Relaxed structures: ThPbI6

In ThPbI6, one I atom in 24 was replaced by S or Cl. All runs used one cell of 32 atoms, in which the atoms and the lattice relaxed.

ThPbI6 (P-31c), relaxed in r2SCAN:
{"group": "P-31c", "cell": {"a": 7.744, "c": 14.273}, "sites": [["I", "12i", 0.0006, 0.3472, 0.1272], ["Pb", "2b", 0, 0, 0], ["Th", "2d", "1/3", "2/3", 0.75]]}

S substituting for I in ThPbI6 (P-31c), 1 in 24, relaxed in r2SCAN:
32
Lattice="7.701 -0.0159 -0.0157 -3.8642 6.6468 -0.0351 -0.0571 -0.1815 28.4049" pbc="T T T"
Pb -0.119 0.415 0.368
I 2.572 4.35 1.704
I 2.709 0.044 1.846
S -1.173 2.328 1.836
Th -0.087 4.166 3.317
I 5.092 4.121 5.121
I 1.115 6.501 5.14
I 1.332 2.184 5.249
Pb 3.758 6.473 6.869
I 6.346 2.141 8.803
I 2.469 4.214 8.833
I -1.249 6.479 8.784
Th 3.818 2.055 10.557
I 1.3 2.179 12.335
I 5.178 4.191 12.32
I 1.132 6.483 12.309
Pb 3.814 6.503 14.118
I 2.65 -0.102 16.002
I 6.317 2.165 15.975
I 2.487 4.207 15.98
Th -0.036 4.323 17.743
I 5.013 -0.089 19.529
I 1.313 2.19 19.507
I -2.564 4.241 19.499
Pb -0.014 -0.093 21.389
I -1.377 2.249 23.149
I 2.441 4.24 23.127
I 2.664 -0.122 23.187
Th 3.823 2.157 24.945
I 1.221 2.216 26.59
I 5.034 -0.088 26.683
I -2.612 4.313 26.687

S substituting for I in ThPbI6 (P-31c), 1 in 24, relaxed in PBEsol:
32
Lattice="7.5434 -0.0128 -0.0125 -3.7827 6.5131 -0.0377 -0.0456 -0.186 27.8089" pbc="T T T"
Pb -0.106 0.367 0.353
I 2.568 4.199 1.662
I 2.69 0.085 1.814
S -1.212 2.248 1.808
Th -0.073 4.073 3.236
I 4.975 3.992 5.016
I 1.071 6.405 5.015
I 1.367 2.153 5.155
Pb 3.693 6.342 6.711
I -1.291 2.152 8.62
I 2.381 4.145 8.644
I -1.196 6.31 8.578
Th 3.747 2.017 10.329
I 1.258 2.181 12.082
I -2.413 4.118 12.08
I 1.088 6.316 12.058
Pb 3.744 6.374 13.819
I 6.144 2.124 15.632
I 2.467 4.081 15.635
I 2.625 -0.06 15.659
Th -0.028 4.234 17.372
I 4.894 -0.047 19.134
I 1.337 2.139 19.106
I 5.011 4.102 19.086
Pb -0.01 -0.094 20.954
I 2.345 4.142 22.635
I -1.328 2.253 22.656
I -1.136 6.356 22.662
Th 3.748 2.113 24.436
I 1.161 2.198 26.034
I 4.923 -0.136 26.126
I -2.524 4.253 26.143

Cl substituting for I in ThPbI6 (P-31c), 1 in 24, relaxed in r2SCAN:
32
Lattice="7.7397 0.0029 0.0028 -3.8674 6.6698 -0.0354 0.0102 -0.1431 28.4418" pbc="T T T"
Pb -0.021 0.046 0.088
I -1.151 6.623 1.746
Cl -0.991 2.428 1.85
I 2.612 4.316 1.78
Th -0.007 4.298 3.442
I 1.353 2.202 5.247
I 5.215 4.215 5.213
I 1.191 6.569 5.198
Pb 3.851 6.552 7.001
I -1.191 6.551 8.841
I 6.399 2.206 8.874
I 2.516 4.257 8.864
Th 3.863 2.116 10.615
I 1.334 2.227 12.38
I 5.216 4.264 12.371
I 1.177 6.565 12.364
Pb 3.864 6.587 14.159
I 2.671 -0.059 16.034
I 6.382 2.237 16.026
I 2.523 4.282 16.017
Th -0.011 4.386 17.758
I 5.041 -0.041 19.549
I 1.337 2.257 19.54
I 5.198 4.299 19.524
Pb -0.017 -0.047 21.349
I 2.676 -0.066 23.171
I -1.358 2.28 23.182
I 2.513 4.317 23.173
Th 3.845 2.169 24.924
I 5.058 -0.048 26.679
I 1.313 2.234 26.664
I -2.545 4.327 26.705

Cl substituting for I in ThPbI6 (P-31c), 1 in 24, relaxed in PBEsol:
32
Lattice="7.5993 0.0026 0.0021 -3.7974 6.5496 -0.034 0.0075 -0.1392 27.8555" pbc="T T T"
Pb -0.032 0.057 0.089
I 2.686 -0.008 1.741
Cl -1.011 2.373 1.792
I 2.589 4.205 1.751
Th -0.012 4.22 3.371
I 5.101 4.1 5.127
I 1.133 6.477 5.109
I 1.375 2.172 5.155
Pb 3.783 6.439 6.862
I -1.296 2.206 8.684
I 2.426 4.187 8.679
I -1.151 6.4 8.653
Th 3.792 2.083 10.4
I 1.289 2.231 12.135
I -2.431 4.185 12.124
I 1.129 6.412 12.119
Pb 3.793 6.47 13.87
I 2.646 -0.021 15.693
I 6.219 2.198 15.685
I 2.499 4.165 15.677
Th -0.01 4.305 17.391
I 1.358 2.215 19.14
I 5.083 4.18 19.127
I 4.926 -0.004 19.151
Pb -0.017 -0.048 20.911
I 2.653 -0.103 22.678
I -1.312 2.277 22.694
I 2.42 4.231 22.676
Th 3.775 2.13 24.407
I 4.942 -0.095 26.124
I 1.266 2.228 26.118
I -2.466 4.256 26.149
